Cd4SnO5 (I4/mmm)

This crystal was built from Cd4SnS5 (I4/mmm; itself made from Pb4SnS5 by substitution) by replacing S by O.

VASP relaxed the cell in r2SCAN, with PBE PAW potentials (O, Cd, Sn_d), a 520 eV cutoff, Gaussian smearing of 0.1 eV. A copy was also relaxed with PBEsol (VASP) and the machine-learned potential MACE-MPA-0.

Computing times, on virtual CPUs of a shared AMD EPYC server
Method | k-points | One run
r2SCAN (VASP) | 10×10×10 | 3.4 min on 4 CPUs
PBEsol (VASP) | 10×10×10 | 3 min on 2 CPUs
MACE-MPA-0 | n/a | under 1 s on 1 CPU
One run is the wall time to compute the 10-atom cell from scratch, at fixed geometry with those k-points, plus any analysis of its bands, orbitals and charges, which differs between methods.

A machine-learned potential finds that this structure, once disturbed, distorts and gains at least 26 meV per atom. The density of states is a broadened average over interpolated bands, and can be 20% or more from the value at the Fermi level itself.

The crystal is tetragonal (I4/mmm). Its primitive cell in fractional coordinates:
a, b, c = 3.392, 3.392, 12.23 Å; α, β, γ = 97.97°, 82.03°, 90°
O 0.5 0.5 0
O 0.7006 0.2994 0.5987
O 0.102 0.898 0.7959
O 0.898 0.102 0.2041
O 0.2994 0.7006 0.4013
Cd 0.3956 0.6044 0.2089
Cd 0.7985 0.2015 0.403
Cd 0.2015 0.7985 0.597
Cd 0.6044 0.3956 0.7911
Sn 0 0 0

At 0 K, MACE-MPA-0 finds it unstable, with imaginary vibration at the zone centre (down to 191i cm⁻¹).

Formation energy (eV/atom): r2SCAN gives −1.161, PBEsol gives −1.048, MACE-MPA-0 gives −1.118
Volume per atom (Å³): r2SCAN gives 13.80, PBEsol gives 13.62, MACE-MPA-0 gives 14.24
Bulk modulus (GPa): MACE-MPA-0 gives 107
Density of states at E_F (states/eV per atom): r2SCAN gives 0.07, PBEsol gives 0.08

It has no band gap in r2SCAN, and the states at the Fermi level are mainly O p and Sn s.